Relaxed structures: HfTiSi4

One point defect at a time was put into HfTiSi4: Si vacancy (site 2 of 4); Hf-on-Ti antisite; Hf vacancy. The perfect cell has 24 atoms. Its lattice was held, and the atoms relaxed.

HfTiSi4 (P21/m), relaxed in PBEsol:
{"group": "P2_1/m", "cell": {"a": 7.166, "b": 3.596, "c": 7.182, "beta": 104.42}, "sites": [["Hf", "2e", 0.2065, 0.25, 0.8005], ["Si", "2e", 0.1157, 0.75, 0.0366], ["Si", "2e", 0.1159, 0.75, 0.5211], ["Si", "2e", 0.4945, 0.75, 0.3768], ["Si", "2e", 0.495, 0.25, 0.1277], ["Ti", "2e", 0.2089, 0.25, 0.3033]]}

A neutral Si vacancy (site 2 of 4) in HfTiSi4 (P21/m), 24-atom cell, relaxed in PBEsol:
23
Lattice="0 -7.1914 0 7.1658 -3.5957 0.021 -1.8093 3.5957 6.9499" pbc="T T T"
Si 0.817 -6.283 0.295
Si 0.817 -2.706 0.295
Si 3.315 -8.09 0.897
Hf 5.333 -6.314 1.395
Hf 5.333 -2.675 1.395
Ti 0.938 -0.899 2.131
Ti 0.899 -4.495 2.163
Si 2.854 -6.234 2.571
Si 2.854 -2.755 2.571
Si 5.452 -8.09 3.344
Si 5.394 -4.495 3.304
Si -0.152 -2.68 3.625
Si -0.152 0.882 3.625
Si 2.525 -0.899 4.291
Si 2.495 -4.495 4.377
Ti 4.442 -6.291 4.873
Ti 4.442 -2.699 4.873
Hf 0.023 -4.495 5.559
Hf 0.045 -0.899 5.556
Si 2.043 -2.667 6.076
Si 2.043 0.869 6.076
Si 4.617 -4.495 6.724
Si 4.587 -0.899 6.739

A neutral Hf-on-Ti antisite in HfTiSi4 (P21/m), 24-atom cell, relaxed in PBEsol:
24
Lattice="0 -7.1914 0 7.1658 -3.5957 0.021 -1.8093 3.5957 6.9499" pbc="T T T"
Si 0.746 -6.325 0.213
Si 0.746 -2.664 0.213
Si 3.326 -8.09 0.894
Si 3.362 -4.495 0.888
Hf 5.336 -6.296 1.402
Hf 5.336 -2.693 1.402
Hf 0.934 -4.495 2.108
Ti 0.958 -0.899 2.116
Si 2.897 -6.315 2.639
Si 2.897 -2.674 2.639
Si 5.426 -4.495 3.344
Si 5.453 -8.09 3.357
Si -0.156 -2.664 3.654
Si -0.156 0.866 3.654
Si 2.49 -0.899 4.349
Si 2.521 -4.495 4.362
Ti 4.413 -6.298 4.864
Ti 4.413 -2.692 4.864
Hf 0.048 -4.495 5.556
Hf 0.038 -0.899 5.586
Si 2.048 -2.698 6.076
Si 2.048 0.9 6.076
Si 4.589 -4.495 6.697
Si 4.563 -0.899 6.698

A neutral Hf vacancy in HfTiSi4 (P21/m), 24-atom cell, relaxed in PBEsol:
23
Lattice="0 -7.1914 0 7.1658 -3.5957 0.021 -1.8093 3.5957 6.9499" pbc="T T T"
Si 0.869 -6.401 0.154
Si 0.869 -2.589 0.154
Si 3.237 -8.09 0.866
Si 3.323 -4.495 0.892
Hf 5.312 -6.312 1.388
Hf 5.312 -2.678 1.388
Ti 0.908 -4.495 2.078
Ti 0.894 -0.899 2.116
Si 2.851 -6.296 2.623
Si 2.851 -2.693 2.623
Si 5.563 -4.495 3.334
Si 5.48 -8.09 3.398
Si -0.073 -2.8 3.763
Si -0.073 1.002 3.763
Si 2.415 -4.495 4.334
Si 2.497 -0.899 4.357
Ti 4.399 -6.246 4.867
Ti 4.399 -2.743 4.867
Hf 0.025 -0.899 5.563
Si 1.941 -2.75 6.058
Si 1.941 0.952 6.058
Si 4.607 -0.899 6.676
Si 4.699 -4.495 6.765
